Relaxed structures: Ca3WO6

In Ca3WO6 at 3 GPa, every Ca atom was replaced by Sr or Pb. Each began in the structure of Ca3WO6, and the atoms and the lattice relaxed at 3 GPa within its symmetry.

Ca3WO6 (Fm-3m), at 3 GPa, relaxed in PBEsol (GPAW):
{"group": "Fm-3m", "cell": {"a": 8.101}, "sites": [["Ca", "4b", 0, 0, 0.5], ["Ca", "8c", 0.25, 0.25, 0.25], ["O", "24e", 0, 0, 0.2341], ["W", "4a", 0, 0, 0]]}

Sr3WO6 (Fm-3m), at 3 GPa, relaxed in PBEsol (GPAW):
{"group": "Fm-3m", "cell": {"a": 8.408}, "sites": [["O", "24e", 0, 0, 0.2265], ["Sr", "4b", 0, 0, 0.5], ["Sr", "8c", 0.25, 0.25, 0.25], ["W", "4a", 0, 0, 0]]}
